Relaxed structures: Mg4La4Zn3CdIn4

In Mg4La4Zn3CdIn4, every Zn atom was replaced by Li, Al, Ag or Hg. Each began in the structure of Mg4La4Zn3CdIn4, and the atoms and the lattice relaxed within its symmetry.

Mg4La4Zn3CdIn4 (P-43m), relaxed in GAM (VASP):
{"group": "P-43m", "cell": {"a": 7.459}, "sites": [["Cd", "1a", 0, 0, 0], ["In", "1b", 0.5, 0.5, 0.5], ["In", "3d", 0, 0, 0.5], ["La", "4e", 0.2543, 0.2543, 0.7457], ["Mg", "4e", 0.2518, 0.2518, 0.2518], ["Zn", "3c", 0, 0.5, 0.5]]}

Mg4La4Zn3CdIn4 (P-43m), relaxed in r2SCAN+SOC (our DFT code):
{"group": "P-43m", "cell": {"a": 7.364}, "sites": [["Cd", "1a", 0, 0, 0], ["In", "1b", 0.5, 0.5, 0.5], ["In", "3d", 0, 0, 0.5], ["La", "4e", 0.2545, 0.2545, 0.7455], ["Mg", "4e", 0.2511, 0.2511, 0.2511], ["Zn", "3c", 0, 0.5, 0.5]]}

Mg4La4Zn3CdIn4 (P-43m), relaxed in HSE06 (our DFT code):
{"group": "P-43m", "cell": {"a": 7.385}, "sites": [["Cd", "1a", 0, 0, 0], ["In", "1b", 0.5, 0.5, 0.5], ["In", "3d", 0, 0, 0.5], ["La", "4e", 0.2544, 0.2544, 0.7456], ["Mg", "4e", 0.2509, 0.2509, 0.2509], ["Zn", "3c", 0, 0.5, 0.5]]}

Mg4La4Li3CdIn4 (P-43m), relaxed in PBEsol (our DFT code):
{"group": "P-43m", "cell": {"a": 7.336}, "sites": [["Cd", "1a", 0, 0, 0], ["In", "1b", 0.5, 0.5, 0.5], ["In", "3d", 0, 0, 0.5], ["La", "4e", 0.2481, 0.2481, 0.7519], ["Li", "3c", 0, 0.5, 0.5], ["Mg", "4e", 0.2506, 0.2506, 0.2506]]}

Mg4La4Li3CdIn4 (P-43m), relaxed in GAM (VASP):
{"group": "P-43m", "cell": {"a": 7.506}, "sites": [["Cd", "1a", 0, 0, 0], ["In", "1b", 0.5, 0.5, 0.5], ["In", "3d", 0, 0, 0.5], ["La", "4e", 0.2521, 0.2521, 0.7479], ["Li", "3c", 0, 0.5, 0.5], ["Mg", "4e", 0.2515, 0.2515, 0.2515]]}

Mg4La4Li3CdIn4 (P-43m), relaxed in r2SCAN+SOC (our DFT code):
{"group": "P-43m", "cell": {"a": 7.421}, "sites": [["Cd", "1a", 0, 0, 0], ["In", "1b", 0.5, 0.5, 0.5], ["In", "3d", 0, 0, 0.5], ["La", "4e", 0.248, 0.248, 0.752], ["Li", "3c", 0, 0.5, 0.5], ["Mg", "4e", 0.2503, 0.2503, 0.2503]]}

Mg4La4Li3CdIn4 (P-43m), relaxed in HSE06 (our DFT code):
{"group": "P-43m", "cell": {"a": 7.42}, "sites": [["Cd", "1a", 0, 0, 0], ["In", "1b", 0.5, 0.5, 0.5], ["In", "3d", 0, 0, 0.5], ["La", "4e", 0.248, 0.248, 0.752], ["Li", "3c", 0, 0.5, 0.5], ["Mg", "4e", 0.2511, 0.2511, 0.2511]]}

Mg4La4Al3CdIn4 (P-43m), unstable to distortion according to a learned potential, relaxed in PBEsol (our DFT code):
{"group": "P-43m", "cell": {"a": 7.325}, "sites": [["Al", "3c", 0, 0.5, 0.5], ["Cd", "1a", 0, 0, 0], ["In", "1b", 0.5, 0.5, 0.5], ["In", "3d", 0, 0, 0.5], ["La", "4e", 0.2527, 0.2527, 0.7473], ["Mg", "4e", 0.251, 0.251, 0.251]]}

Mg4La4Al3CdIn4 (P-43m), unstable to distortion according to a learned potential, relaxed in GAM (VASP):
{"group": "P-43m", "cell": {"a": 7.369}, "sites": [["Al", "3c", 0, 0.5, 0.5], ["Cd", "1a", 0, 0, 0], ["In", "1b", 0.5, 0.5, 0.5], ["In", "3d", 0, 0, 0.5], ["La", "4e", 0.2551, 0.2551, 0.7449], ["Mg", "4e", 0.2545, 0.2545, 0.2545]]}

Mg4La4Al3CdIn4 (P-43m), unstable to distortion according to a learned potential, relaxed in r2SCAN+SOC (our DFT code):
{"group": "P-43m", "cell": {"a": 7.408}, "sites": [["Al", "3c", 0, 0.5, 0.5], ["Cd", "1a", 0, 0, 0], ["In", "1b", 0.5, 0.5, 0.5], ["In", "3d", 0, 0, 0.5], ["La", "4e", 0.2524, 0.2524, 0.7476], ["Mg", "4e", 0.2516, 0.2516, 0.2516]]}

Mg4La4Al3CdIn4 (P-43m), unstable to distortion according to a learned potential, relaxed in HSE06 (our DFT code):
{"group": "P-43m", "cell": {"a": 7.411}, "sites": [["Al", "3c", 0, 0.5, 0.5], ["Cd", "1a", 0, 0, 0], ["In", "1b", 0.5, 0.5, 0.5], ["In", "3d", 0, 0, 0.5], ["La", "4e", 0.2528, 0.2528, 0.7472], ["Mg", "4e", 0.2515, 0.2515, 0.2515]]}

Mg4La4CdAg3In4 (P-43m), relaxed in PBEsol (our DFT code):
{"group": "P-43m", "cell": {"a": 7.301}, "sites": [["Ag", "3c", 0, 0.5, 0.5], ["Cd", "1a", 0, 0, 0], ["In", "1b", 0.5, 0.5, 0.5], ["In", "3d", 0, 0, 0.5], ["La", "4e", 0.2508, 0.2508, 0.7492], ["Mg", "4e", 0.2533, 0.2533, 0.2533]]}

Mg4La4CdAg3In4 (P-43m), relaxed in GAM (VASP):
{"group": "P-43m", "cell": {"a": 7.511}, "sites": [["Ag", "3c", 0, 0.5, 0.5], ["Cd", "1a", 0, 0, 0], ["In", "1b", 0.5, 0.5, 0.5], ["In", "3d", 0, 0, 0.5], ["La", "4e", 0.2509, 0.2509, 0.7491], ["Mg", "4e", 0.2521, 0.2521, 0.2521]]}

Mg4La4CdAg3In4 (P-43m), relaxed in r2SCAN+SOC (our DFT code):
{"group": "P-43m", "cell": {"a": 7.388}, "sites": [["Ag", "3c", 0, 0.5, 0.5], ["Cd", "1a", 0, 0, 0], ["In", "1b", 0.5, 0.5, 0.5], ["In", "3d", 0, 0, 0.5], ["La", "4e", 0.2507, 0.2507, 0.7493], ["Mg", "4e", 0.2531, 0.2531, 0.2531]]}

Mg4La4CdAg3In4 (P-43m), relaxed in HSE06 (our DFT code):
{"group": "P-43m", "cell": {"a": 7.403}, "sites": [["Ag", "3c", 0, 0.5, 0.5], ["Cd", "1a", 0, 0, 0], ["In", "1b", 0.5, 0.5, 0.5], ["In", "3d", 0, 0, 0.5], ["La", "4e", 0.2501, 0.2501, 0.7499], ["Mg", "4e", 0.2535, 0.2535, 0.2535]]}

Mg4La4CdHg3In4 (P-43m), relaxed in PBEsol (our DFT code):
{"group": "P-43m", "cell": {"a": 7.394}, "sites": [["Cd", "1a", 0, 0, 0], ["Hg", "3c", 0, 0.5, 0.5], ["In", "1b", 0.5, 0.5, 0.5], ["In", "3d", 0, 0, 0.5], ["La", "4e", 0.2519, 0.2519, 0.7481], ["Mg", "4e", 0.2496, 0.2496, 0.2496]]}

Mg4La4CdHg3In4 (P-43m), relaxed in GAM (VASP):
{"group": "P-43m", "cell": {"a": 7.616}, "sites": [["Cd", "1a", 0, 0, 0], ["Hg", "3c", 0, 0.5, 0.5], ["In", "1b", 0.5, 0.5, 0.5], ["In", "3d", 0, 0, 0.5], ["La", "4e", 0.251, 0.251, 0.749], ["Mg", "4e", 0.2488, 0.2488, 0.2488]]}

Mg4La4CdHg3In4 (P-43m), relaxed in r2SCAN+SOC (our DFT code):
{"group": "P-43m", "cell": {"a": 7.474}, "sites": [["Cd", "1a", 0, 0, 0], ["Hg", "3c", 0, 0.5, 0.5], ["In", "1b", 0.5, 0.5, 0.5], ["In", "3d", 0, 0, 0.5], ["La", "4e", 0.2523, 0.2523, 0.7477], ["Mg", "4e", 0.2498, 0.2498, 0.2498]]}

Mg4La4CdHg3In4 (P-43m), relaxed in HSE06 (our DFT code):
{"group": "P-43m", "cell": {"a": 7.494}, "sites": [["Cd", "1a", 0, 0, 0], ["Hg", "3c", 0, 0.5, 0.5], ["In", "1b", 0.5, 0.5, 0.5], ["In", "3d", 0, 0, 0.5], ["La", "4e", 0.2525, 0.2525, 0.7475], ["Mg", "4e", 0.2495, 0.2495, 0.2495]]}

Mg4La4CdHg3In4 (P-43m), held on the lattice of Mg4La4Zn3CdIn4, relaxed in r2SCAN (our DFT code):
{"group": "P-43m", "cell": {"a": 7.36}, "sites": [["Cd", "1a", 0, 0, 0], ["Hg", "3c", 0, 0.5, 0.5], ["In", "1b", 0.5, 0.5, 0.5], ["In", "3d", 0, 0, 0.5], ["La", "4e", 0.2517, 0.2517, 0.7483], ["Mg", "4e", 0.2496, 0.2496, 0.2496]]}

Mg4La4CdHg3In4 (P-43m), held on the lattice of Mg4La4Zn3CdIn4, relaxed in PBEsol (our DFT code):
{"group": "P-43m", "cell": {"a": 7.274}, "sites": [["Cd", "1a", 0, 0, 0], ["Hg", "3c", 0, 0.5, 0.5], ["In", "1b", 0.5, 0.5, 0.5], ["In", "3d", 0, 0, 0.5], ["La", "4e", 0.2514, 0.2514, 0.7486], ["Mg", "4e", 0.2498, 0.2498, 0.2498]]}

Mg4La4CdHg3In4 (P-43m), held on the lattice of Mg4La4Zn3CdIn4, relaxed in GAM (VASP):
{"group": "P-43m", "cell": {"a": 7.448}, "sites": [["Cd", "1a", 0, 0, 0], ["Hg", "3c", 0, 0.5, 0.5], ["In", "1b", 0.5, 0.5, 0.5], ["In", "3d", 0, 0, 0.5], ["La", "4e", 0.2508, 0.2508, 0.7492], ["Mg", "4e", 0.249, 0.249, 0.249]]}

Mg4La4CdHg3In4 (P-43m), held on the lattice of Mg4La4Zn3CdIn4, relaxed in r2SCAN+SOC (our DFT code):
{"group": "P-43m", "cell": {"a": 7.358}, "sites": [["Cd", "1a", 0, 0, 0], ["Hg", "3c", 0, 0.5, 0.5], ["In", "1b", 0.5, 0.5, 0.5], ["In", "3d", 0, 0, 0.5], ["La", "4e", 0.2518, 0.2518, 0.7482], ["Mg", "4e", 0.2501, 0.2501, 0.2501]]}

Mg4La4CdHg3In4 (P-43m), held on the lattice of Mg4La4Zn3CdIn4, relaxed in HSE06 (our DFT code):
{"group": "P-43m", "cell": {"a": 7.379}, "sites": [["Cd", "1a", 0, 0, 0], ["Hg", "3c", 0, 0.5, 0.5], ["In", "1b", 0.5, 0.5, 0.5], ["In", "3d", 0, 0, 0.5], ["La", "4e", 0.2519, 0.2519, 0.7481], ["Mg", "4e", 0.2497, 0.2497, 0.2497]]}
